Crystal record: Na3LiInVO6 (P1)

This crystal was built from Li4InVO6 (Cm; itself made from Li2GeO3 by substitution) by replacing 75% of the Li by Na in an ordered pattern.

Method
The geometry is from PBEsol (VASP, 520 eV cutoff). Values from local-orbital PBE+U (SIESTA; U = 2.5 eV on V 3d) and the machine-learned potential PET-OMAD-S+D3(BJ) follow a separate relaxation.

Computing times, on virtual CPUs of a shared server
Method | k-points | One run
PBEsol (VASP) | 5×5×5 | not given
PBE+U (SIESTA) | 5×5×5 | 1.8 min on 4 CPUs
PET-OMAD-S+D3(BJ) | n/a | under 1 s on 1 CPU
One run is the wall time to compute the 12-atom cell from scratch, at fixed geometry with those k-points, plus any analysis of its bands, orbitals and charges, which differs between methods.

Structure
Triclinic, P1 (No. 1), with a = 5.089 Å, b = 6.216 Å, c = 6.229 Å, α = 118.0°, β = 90.2°, γ = 90.3°
Li (0.521, 0.643, 0.474)
Na (0.988, 0.330, 0.494), (0.987, 0.666, 0.181), (0.478, 0.359, 0.837)
O (0.396, 0.966, 0.892), (0.957, 0.323, 0.844), (0.878, 0.681, 0.529), (0.857, 0.998, 0.142), (0.438, 0.278, 0.407), (0.434, 0.763, 0.220)
V (0.517, 0.002, 0.170)
In (0.984, 0.991, 0.809)

Li has 3 O at 1.84 to 2.15 Å; V has 4 O at 1.71 to 1.75 Å; In has 4 O at 1.97 to 2.18 Å.

Properties
Band gap (eV): PBEsol gives 2.58, PBE+U gives 2.61
Formation energy (eV/atom): PBEsol gives −1.939
Volume per atom (Å³): PBEsol gives 14.50, PBE+U gives 15.29, PET-OMAD-S+D3(BJ) gives 13.89
Bulk modulus (GPa): PET-OMAD-S+D3(BJ) gives 46

In PBEsol the valence edge is mainly O p; the conduction edge is mainly V d.

Stability
At 0 K, PET-OMAD-S+D3(BJ) finds no imaginary vibration in a supercell of 24 atoms.